Crystal record: HfAlGa2 (P4/mmm)

HfAlGa2 was modelled from HfZnGa2 (P4/mmm) by replacing Zn by Al.

Structure relaxed by PBEsol in the program GPAW. Also run on that structure: the hybrid HSEsol (VASP). Relaxed separately: the machine-learned potential MACE-MPA-0 and r2SCAN (VASP).

Computing times, on virtual CPUs of a shared Intel Xeon server
Method | k-points | One run
PBEsol (GPAW) | 10×10×10 | 72 s on 2 CPUs
r2SCAN (VASP) | 10×10×10 | not given
MS-PBEl (VASP) | 10×10×10 | not given
HSEsol (VASP) | 8×8×8 | not given
MACE-MPA-0 | n/a | under 1 s on 1 CPU
One run is the wall time to compute the 4-atom cell from scratch, at fixed geometry with those k-points, plus any analysis of its bands, orbitals and charges, which differs between methods. HSEsol (VASP) takes its exact exchange from every second k-point along each axis.

The Fermi velocity is from interpolated bands, which at times puts it 10 to 20% too low. HSEsol tends to make a metal's bands too wide and its moments too large, so a GGA is often nearer to measurement. HSEsol is HSE06's screened hybrid on PBEsol in place of PBE. The density of states is a broadened average over interpolated bands, and can be 20% or more from the value at the Fermi level itself.

Tetragonal, P4/mmm (No. 123), with a = 4.104 Å, c = 3.972 Å
Al 1c (1/2, 1/2, 0)
Ga 2e (0, 1/2, 1/2)
Hf 1a (0, 0, 0)

Property | PBEsol | HSEsol | MACE-MPA-0 | r2SCAN
Formation energy (eV/atom) | −0.392 | n/a | −0.375 | −0.376
Volume per atom (Å³) | 16.72 | n/a | 16.93 | 16.67
Bulk modulus (GPa) | 109 | n/a | 110 | 110
Density of states at E_F (states/eV per atom) | 0.43 | 0.37 | n/a | 0.40
Shear modulus (GPa) | 43 | n/a | 47 | 42
Debye temperature from elasticity (K) | 293 | n/a | 306 | 290
Highest phonon at Γ (cm⁻¹) | n/a | n/a | 253 | 282
Mean Fermi velocity (10⁵ m/s) | 7.8 | 8.9 | n/a | 8.1

It has no band gap in PBEsol. It has none in HSEsol either. RPA@r2SCAN in the program VASP has no result, as it didn't converge within the allowed steps.

At 0 K, PBEsol in the program VASP finds no imaginary vibration at the zone centre.